Relaxed structures: MgCd5ZnTe7

In MgCd5ZnTe7, every Cd atom was replaced by Hg or Pb. Each began in the structure of MgCd5ZnTe7, and the atoms and the lattice relaxed within its symmetry.

MgCd5ZnTe7 (R3m), relaxed in r2SCAN+rVV10:
{"group": "R3m", "cell": {"a": 4.554, "c": 78.309}, "sites": [["Cd", "3a", 0, 0, 0.4284], ["Cd", "3a", 0, 0, 0.5729], ["Cd", "3a", 0, 0, 0.7133], ["Cd", "3a", 0, 0, 0.8577], ["Cd", "3a", 0, 0, 0.998], ["Mg", "3a", 0, 0, 0.1434], ["Te", "3a", 0, 0, 0.1079], ["Te", "3a", 0, 0, 0.2521], ["Te", "3a", 0, 0, 0.3925], ["Te", "3a", 0, 0, 0.537], ["Te", "3a", 0, 0, 0.6773], ["Te", "3a", 0, 0, 0.8216], ["Te", "3a", 0, 0, 0.962], ["Zn", "3a", 0, 0, 0.2858]]}

MgHg5ZnTe7 (R3m), relaxed in PBEsol (doubtful: two programs disagree under PBEsol):
{"group": "R3m", "cell": {"a": 4.558, "c": 77.951}, "sites": [["Hg", "3a", 0, 0, 0.4285], ["Hg", "3a", 0, 0, 0.573], ["Hg", "3a", 0, 0, 0.7133], ["Hg", "3a", 0, 0, 0.8578], ["Hg", "3a", 0, 0, 0.998], ["Mg", "3a", 0, 0, 0.1435], ["Te", "3a", 0, 0, 0.1077], ["Te", "3a", 0, 0, 0.2521], ["Te", "3a", 0, 0, 0.3925], ["Te", "3a", 0, 0, 0.537], ["Te", "3a", 0, 0, 0.6773], ["Te", "3a", 0, 0, 0.8216], ["Te", "3a", 0, 0, 0.9618], ["Zn", "3a", 0, 0, 0.2859]]}

MgPb5ZnTe7 (R3m), unstable to distortion according to a learned potential, relaxed in PBEsol:
{"group": "R3m", "cell": {"a": 4.452, "c": 97.278}, "sites": [["Mg", "3a", 0, 0, 0.8566], ["Pb", "3a", 0, 0, 0.0061], ["Pb", "3a", 0, 0, 0.1453], ["Pb", "3a", 0, 0, 0.2879], ["Pb", "3a", 0, 0, 0.4269], ["Pb", "3a", 0, 0, 0.5694], ["Te", "3a", 0, 0, 0.042], ["Te", "3a", 0, 0, 0.1807], ["Te", "3a", 0, 0, 0.3228], ["Te", "3a", 0, 0, 0.4619], ["Te", "3a", 0, 0, 0.6046], ["Te", "3a", 0, 0, 0.7438], ["Te", "3a", 0, 0, 0.8864], ["Zn", "3a", 0, 0, 0.7158]]}

MgPb5ZnTe7 (R3m), unstable to distortion according to a learned potential, relaxed in r2SCAN+rVV10:
{"group": "R3m", "cell": {"a": 4.441, "c": 98.801}, "sites": [["Mg", "3a", 0, 0, 0.1434], ["Pb", "3a", 0, 0, 0.4309], ["Pb", "3a", 0, 0, 0.5732], ["Pb", "3a", 0, 0, 0.7123], ["Pb", "3a", 0, 0, 0.8546], ["Pb", "3a", 0, 0, 0.9939], ["Te", "3a", 0, 0, 0.1139], ["Te", "3a", 0, 0, 0.2563], ["Te", "3a", 0, 0, 0.3955], ["Te", "3a", 0, 0, 0.5379], ["Te", "3a", 0, 0, 0.6772], ["Te", "3a", 0, 0, 0.819], ["Te", "3a", 0, 0, 0.9578], ["Zn", "3a", 0, 0, 0.2841]]}

MgPb5ZnTe7 (R3m), held on the lattice of MgCd5ZnTe7, relaxed in r2SCAN:
{"group": "R3m", "cell": {"a": 4.581, "c": 78.742}, "sites": [["Mg", "3a", 0, 0, 0.8489], ["Pb", "3a", 0, 0, 0.0087], ["Pb", "3a", 0, 0, 0.1472], ["Pb", "3a", 0, 0, 0.2883], ["Pb", "3a", 0, 0, 0.4265], ["Pb", "3a", 0, 0, 0.5671], ["Te", "3a", 0, 0, 0.0468], ["Te", "3a", 0, 0, 0.1857], ["Te", "3a", 0, 0, 0.3258], ["Te", "3a", 0, 0, 0.4641], ["Te", "3a", 0, 0, 0.6048], ["Te", "3a", 0, 0, 0.7432], ["Te", "3a", 0, 0, 0.884], ["Zn", "3a", 0, 0, 0.7087]]}

MgPb5ZnTe7 (R3m), held on the lattice of MgCd5ZnTe7, relaxed in PBEsol:
{"group": "R3m", "cell": {"a": 4.54, "c": 77.974}, "sites": [["Mg", "3a", 0, 0, 0.8446], ["Pb", "3a", 0, 0, 0.0103], ["Pb", "3a", 0, 0, 0.1487], ["Pb", "3a", 0, 0, 0.2886], ["Pb", "3a", 0, 0, 0.4269], ["Pb", "3a", 0, 0, 0.5664], ["Te", "3a", 0, 0, 0.0488], ["Te", "3a", 0, 0, 0.1879], ["Te", "3a", 0, 0, 0.3263], ["Te", "3a", 0, 0, 0.4645], ["Te", "3a", 0, 0, 0.6043], ["Te", "3a", 0, 0, 0.743], ["Te", "3a", 0, 0, 0.8825], ["Zn", "3a", 0, 0, 0.707]]}
